Relaxed structures: ScNbAs

In ScNbAs, one Sc atom in 8 was replaced by Ti, Zr or Hf. All runs used one cell of 24 atoms, in which the atoms and the lattice relaxed.

ScNbAs (P4/nmm), relaxed in PBEsol:
{"group": "P4/nmm", "origin": 2, "cell": {"a": 3.825, "c": 7.369}, "sites": [["As", "2c", 0.25, 0.25, 0.7341], ["Nb", "2a", 0.25, 0.75, 0], ["Sc", "2c", 0.25, 0.25, 0.36]]}

ScNbAs (P4/nmm), relaxed in r2SCAN+rVV10:
{"group": "P4/nmm", "origin": 2, "cell": {"a": 3.845, "c": 7.431}, "sites": [["As", "2c", 0.25, 0.25, 0.7341], ["Nb", "2a", 0.25, 0.75, 0], ["Sc", "2c", 0.25, 0.25, 0.3611]]}

ScNbAs (P4/nmm), relaxed in HSE06:
{"group": "P4/nmm", "origin": 2, "cell": {"a": 3.842, "c": 7.429}, "sites": [["As", "2c", 0.25, 0.25, 0.737], ["Nb", "2a", 0.25, 0.75, 0], ["Sc", "2c", 0.25, 0.25, 0.3624]]}

Ti substituting for Sc in ScNbAs (P4/nmm), 1 in 8, relaxed in r2SCAN:
{"group": "I4mm", "cell": {"a": 7.683, "c": 14.832}, "sites": [["As", "2a", 0, 0, 0.3642], ["As", "2a", 0, 0, 0.8667], ["As", "4b", 0, 0.5, 0.3669], ["As", "8c", 0.2475, 0.2475, 0.1341], ["Nb", "8d", 0, 0.2492, 0.0008], ["Nb", "8d", 0, 0.2499, 0.5], ["Sc", "2a", 0, 0, 0.6802], ["Sc", "4b", 0, 0.5, 0.1803], ["Sc", "8c", 0.2481, 0.2481, 0.3188], ["Ti", "2a", 0, 0, 0.1797]]}

Ti substituting for Sc in ScNbAs (P4/nmm), 1 in 8, relaxed in PBEsol:
{"group": "I4mm", "cell": {"a": 7.622, "c": 14.667}, "sites": [["As", "2a", 0, 0, 0.3635], ["As", "2a", 0, 0, 0.8665], ["As", "4b", 0, 0.5, 0.3668], ["As", "8c", 0.2472, 0.2472, 0.1343], ["Nb", "8d", 0, 0.2494, 0.0007], ["Nb", "8d", 0, 0.2497, 0.5], ["Sc", "2a", 0, 0, 0.6796], ["Sc", "4b", 0, 0.5, 0.18], ["Sc", "8c", 0.2483, 0.2483, 0.3195], ["Ti", "2a", 0, 0, 0.179]]}

Ti substituting for Sc in ScNbAs (P4/nmm), 1 in 8, relaxed in r2SCAN+rVV10:
{"group": "I4mm", "cell": {"a": 7.662, "c": 14.792}, "sites": [["As", "2a", 0, 0, 0.3641], ["As", "2a", 0, 0, 0.8665], ["As", "4b", 0, 0.5, 0.3668], ["As", "8c", 0.2475, 0.2475, 0.1342], ["Nb", "8d", 0, 0.2492, 0.0008], ["Nb", "8d", 0, 0.2499, 0.5], ["Sc", "2a", 0, 0, 0.6802], ["Sc", "4b", 0, 0.5, 0.1804], ["Sc", "8c", 0.2481, 0.2481, 0.3188], ["Ti", "2a", 0, 0, 0.1797]]}

Ti substituting for Sc in ScNbAs (P4/nmm), 1 in 8, relaxed in HSE06:
{"group": "I4mm", "cell": {"a": 7.657, "c": 14.782}, "sites": [["As", "2a", 0, 0, 0.3659], ["As", "2a", 0, 0, 0.8681], ["As", "4b", 0, 0.5, 0.3684], ["As", "8c", 0.2477, 0.2477, 0.1327], ["Nb", "8d", 0, 0.2492, 0.0009], ["Nb", "8d", 0, 0.2501, 0.5], ["Sc", "2a", 0, 0, 0.681], ["Sc", "4b", 0, 0.5, 0.1809], ["Sc", "8c", 0.248, 0.248, 0.318], ["Ti", "2a", 0, 0, 0.1806]]}

Zr substituting for Sc in ScNbAs (P4/nmm), 1 in 8, relaxed in r2SCAN:
{"group": "I4mm", "cell": {"a": 7.706, "c": 14.912}, "sites": [["As", "2a", 0, 0, 0.3677], ["As", "2a", 0, 0, 0.8671], ["As", "4b", 0, 0.5, 0.3671], ["As", "8c", 0.249, 0.249, 0.6331], ["Nb", "8d", 0, 0.2497, 0.0004], ["Nb", "8d", 0, 0.2506, 0.4998], ["Sc", "2a", 0, 0, 0.6809], ["Sc", "4b", 0, 0.5, 0.1803], ["Sc", "8c", 0.2487, 0.2487, 0.319], ["Zr", "2a", 0, 0, 0.18]]}

Zr substituting for Sc in ScNbAs (P4/nmm), 1 in 8, relaxed in PBEsol:
{"group": "I4mm", "cell": {"a": 7.644, "c": 14.746}, "sites": [["As", "2a", 0, 0, 0.3673], ["As", "2a", 0, 0, 0.8669], ["As", "4b", 0, 0.5, 0.3669], ["As", "8c", 0.2491, 0.2491, 0.6333], ["Nb", "8d", 0, 0.2498, 0.0003], ["Nb", "8d", 0, 0.2505, 0.4998], ["Sc", "2a", 0, 0, 0.6804], ["Sc", "4b", 0, 0.5, 0.1799], ["Sc", "8c", 0.2489, 0.2489, 0.3196], ["Zr", "2a", 0, 0, 0.1795]]}

Zr substituting for Sc in ScNbAs (P4/nmm), 1 in 8, relaxed in r2SCAN+rVV10:
{"group": "I4mm", "cell": {"a": 7.684, "c": 14.871}, "sites": [["As", "2a", 0, 0, 0.3677], ["As", "2a", 0, 0, 0.867], ["As", "4b", 0, 0.5, 0.367], ["As", "8c", 0.2489, 0.2489, 0.6332], ["Nb", "8d", 0, 0.2496, 0.0004], ["Nb", "8d", 0, 0.2506, 0.4998], ["Sc", "2a", 0, 0, 0.6809], ["Sc", "4b", 0, 0.5, 0.1804], ["Sc", "8c", 0.2488, 0.2488, 0.319], ["Zr", "2a", 0, 0, 0.18]]}

Zr substituting for Sc in ScNbAs (P4/nmm), 1 in 8, relaxed in HSE06:
{"group": "I4mm", "cell": {"a": 7.677, "c": 14.867}, "sites": [["As", "2a", 0, 0, 0.369], ["As", "2a", 0, 0, 0.8686], ["As", "4b", 0, 0.5, 0.3686], ["As", "8c", 0.2491, 0.2491, 0.6317], ["Nb", "8d", 0, 0.2497, 0.0004], ["Nb", "8d", 0, 0.2507, 0.4998], ["Sc", "2a", 0, 0, 0.6817], ["Sc", "4b", 0, 0.5, 0.181], ["Sc", "8c", 0.249, 0.249, 0.3183], ["Zr", "2a", 0, 0, 0.1809]]}

Hf substituting for Sc in ScNbAs (P4/nmm), 1 in 8, relaxed in r2SCAN:
{"group": "I4mm", "cell": {"a": 7.697, "c": 14.895}, "sites": [["As", "2a", 0, 0, 0.3666], ["As", "2a", 0, 0, 0.8669], ["As", "4b", 0, 0.5, 0.3672], ["As", "8c", 0.2499, 0.2499, 0.6334], ["Hf", "2a", 0, 0, 0.1796], ["Nb", "8d", 0, 0.2494, 0.0005], ["Nb", "8d", 0, 0.2504, 0.4998], ["Sc", "2a", 0, 0, 0.6808], ["Sc", "4b", 0, 0.5, 0.1806], ["Sc", "8c", 0.2485, 0.2485, 0.3189]]}

Hf substituting for Sc in ScNbAs (P4/nmm), 1 in 8, relaxed in PBEsol:
{"group": "I4mm", "cell": {"a": 7.637, "c": 14.733}, "sites": [["As", "2a", 0, 0, 0.3664], ["As", "2a", 0, 0, 0.8667], ["As", "4b", 0, 0.5, 0.367], ["As", "8c", 0.2498, 0.2498, 0.6336], ["Hf", "2a", 0, 0, 0.1792], ["Nb", "8d", 0, 0.2495, 0.0004], ["Nb", "8d", 0, 0.2503, 0.4998], ["Sc", "2a", 0, 0, 0.6803], ["Sc", "4b", 0, 0.5, 0.1801], ["Sc", "8c", 0.2486, 0.2486, 0.3195]]}

Hf substituting for Sc in ScNbAs (P4/nmm), 1 in 8, relaxed in r2SCAN+rVV10:
{"group": "I4mm", "cell": {"a": 7.675, "c": 14.852}, "sites": [["As", "2a", 0, 0, 0.3665], ["As", "2a", 0, 0, 0.8667], ["As", "4b", 0, 0.5, 0.3671], ["As", "8c", 0.2499, 0.2499, 0.6335], ["Hf", "2a", 0, 0, 0.1796], ["Nb", "8d", 0, 0.2494, 0.0005], ["Nb", "8d", 0, 0.2504, 0.4998], ["Sc", "2a", 0, 0, 0.6808], ["Sc", "4b", 0, 0.5, 0.1806], ["Sc", "8c", 0.2486, 0.2486, 0.3189]]}

Hf substituting for Sc in ScNbAs (P4/nmm), 1 in 8, relaxed in HSE06:
{"group": "I4mm", "cell": {"a": 7.671, "c": 14.856}, "sites": [["As", "2a", 0, 0, 0.3683], ["As", "2a", 0, 0, 0.8684], ["As", "4b", 0, 0.5, 0.3687], ["As", "8c", 0.2497, 0.2497, 0.6318], ["Hf", "2a", 0, 0, 0.1808], ["Nb", "8d", 0, 0.2495, 0.0005], ["Nb", "8d", 0, 0.2506, 0.4998], ["Sc", "2a", 0, 0, 0.6816], ["Sc", "4b", 0, 0.5, 0.1812], ["Sc", "8c", 0.2487, 0.2487, 0.3182]]}
